La3UAs4 (Pm-3m)

This crystal was derived from USb (Pm-3m) by replacing Sb by As, then relaxing it anew from the rocksalt structure, then replacing 75% of the U by La in an ordered pattern.

PBEsol: plane-wave DFT (our DFT code), gave the structure
r2SCAN+SOC: meta-GGA DFT (VASP), at the PBEsol geometry

Computing times, on virtual CPUs of a shared AMD EPYC server
Method | k-points | One run
PBEsol (our DFT code) | 6×6×6 | 1.9 min on 1 CPU
r2SCAN (our DFT code) | 6×6×6 | 2 min on 1 CPU
r2SCAN+SOC (VASP) | 6×6×6 | not given
HISS (our DFT code) | 4×4×4 | 1.9 min on 16 CPUs
One run is the wall time to compute the 8-atom cell from scratch, at fixed geometry with those k-points, plus any analysis of its bands, orbitals and charges, which differs between methods.

In compounds of U, Np and Pu the orbital moment opposes the spin and is usually the larger, so a spin moment doesn't compare with a measured moment. Several 5f metals to which DFT gives moments, such as δ-Pu and UAl2, really have no magnetic order. Spin-orbit coupling is strong in a 5f shell, and a method leaves it out unless its name or settings say otherwise. PBEsol: Without a Hubbard U, the 5f levels lie too near the Fermi level, and PBEsol's volumes for magnetic 5f compounds are typically 4 to 5% below the measured ones. r2SCAN+SOC: A partly filled 5f shell can settle in one of several states, which need not be the lowest, nor the same in every cell. Bulk La3UAs4 was computed with parallel spins. At its relaxed geometry under PBEsol, the lower of two antiparallel starts ends about 30 meV per magnetic atom higher, and no other order was tried.

Method | Formation energy (eV/atom) | Spin moment per atom (μB) | Volume per atom (Å³) | Bulk modulus (GPa)
PBEsol | −1.238 | 0.33 | 27.07 | 75
r2SCAN+SOC | n/a | 0.31 | n/a | n/a

It has no band gap in PBEsol, and the states at the Fermi level are mainly U f. r2SCAN in our DFT code disagrees on the formation energy, giving −1.666 eV/atom. The hybrid HSE06 in the program VASP has no result, as it failed a test of convergence.

At 0 K, PBEsol finds no imaginary vibration at the zone centre. Its PBEsol energy of mixing from UAs and LaAs in the Fm-3m structure is +56 meV/atom.

{"space_group": "Pm-3m (No. 221)", "abc_angstrom": [6.005, 6.005, 6.005], "angles": [90, 90, 90], "sites": [["As", "3d", 0, 0, 0.5], ["As", "1b", 0.5, 0.5, 0.5], ["La", "3c", 0, 0.5, 0.5], ["U", "1a", 0, 0, 0]]}